C28H26Pb2 (P-1)

C28H26Pb2 was derived from C28H26Si2 (P-1) by replacing Si by Pb.

HSE06+D3: hybrid DFT (VASP), gave the structure
r2SCAN+D3(BJ): meta-GGA DFT (our DFT code), relaxed for itself

Computing times, on virtual CPUs of a shared AMD EPYC server
Method | k-points | One run
HSE06+D3 (VASP) | 3×3×1 | not given
r2SCAN+D3(BJ) (our DFT code) | 4×3×1 | 2.2 min on 1 CPU
GLLB-SC (GPAW) | 4×3×1 | not given
TASK (VASP) | 4×3×1 | not given
M08-SO (VASP) | 2×2×1 | not given
One run is the wall time to compute the 56-atom cell from scratch, at fixed geometry with those k-points, plus any analysis of its bands, orbitals and charges, which differs between methods. Semilocal runs correct the energies, forces and stresses of HSE06+D3 (VASP) for a coarse k-mesh, and a single run's time leaves them out.

An atom moved by 1.8 Å as the cell relaxed, so its bonds may not be those that it was built with. Spin-orbit coupling is left out of the properties listed below, though the crystal holds Pb. The formation energy's elemental references include diamond-cubic C. HSE06+D3 (VASP): In tests on layered crystals, this functional mostly had a layer's own lattice within 1%, but put the layers 2 to 3% too far apart. The HSE06+D3 k-mesh is coarse, which can put its gap about 0.05 eV off.

The crystal is triclinic (P-1). Its primitive cell in extended XYZ format, in Å:
56
Lattice="5.8008 0.1652 -0.0125 3.0291 6.3677 0.2306 0.7173 2.7699 16.6946" pbc="T T T"
H 4.595 7.45 7.785
H 4.952 1.853 9.127
H 5.297 6.131 8.763
H 4.25 3.172 8.15
H 3.938 5.797 7.66
H 5.61 3.506 9.253
H 2.591 4.001 6.077
H 6.957 5.302 10.835
H 6.864 3.238 6.091
H 2.683 6.065 10.822
H 1.718 3.74 7.618
H 7.829 5.563 9.295
H 3.991 1.904 4.679
H 5.556 7.398 12.233
H 8.447 7.21 5.148
H 1.1 2.093 11.764
H 4.774 1.805 6.281
H 4.773 7.497 10.632
H 5.265 5.89 0.878
H 4.282 3.413 16.035
H 5.731 8.641 15.097
H 3.816 0.662 1.815
H 3.945 7.394 14.005
H 5.602 1.909 2.907
H 7.652 6.007 13.152
H 1.896 3.296 3.76
C 4.837 6.389 7.811
C 4.71 2.914 9.101
C 7.414 4.065 6.534
C 2.133 5.238 10.378
C 4.521 1.257 5.375
C 5.026 8.046 11.538
C 4.958 5.415 4.489
C 4.589 3.888 12.423
C 4.211 4.968 3.636
C 5.336 4.335 13.276
C 3.372 4.449 2.634
C 6.175 4.854 14.279
C 3.547 4.663 1.19
C 6.001 4.64 15.723
C 4.451 5.342 0.423
C 5.096 3.961 16.49
C 5.023 8.09 15.705
C 4.524 1.213 1.208
C 4.019 7.393 15.084
C 5.528 1.91 1.829
C 3.08 6.657 15.851
C 6.467 2.646 1.062
C 2.513 3.945 0.553
C 7.034 5.358 16.36
C 7.82 6.011 15.391
C 1.727 3.291 1.521
C 7.271 5.67 14.104
C 2.277 3.633 2.809
Pb 6.254 5.926 6.161
Pb 3.293 3.377 10.751

Band gap (eV): HSE06+D3 gives 1.49, r2SCAN+D3(BJ) gives 0.87
Formation energy (eV/atom): r2SCAN+D3(BJ) gives 0.092
Volume per atom (Å³): HSE06+D3 gives 10.80, r2SCAN+D3(BJ) gives 10.39

M08-SO typically makes a semiconductor's gap 1.7 eV too wide. The hybrid M08-SO in the program VASP disagrees on the band gap, giving 3.62 eV.

At 0 K, rVV10 in our DFT code finds no imaginary vibration at the zone centre. In r2SCAN+D3(BJ) it is unstable against its elements.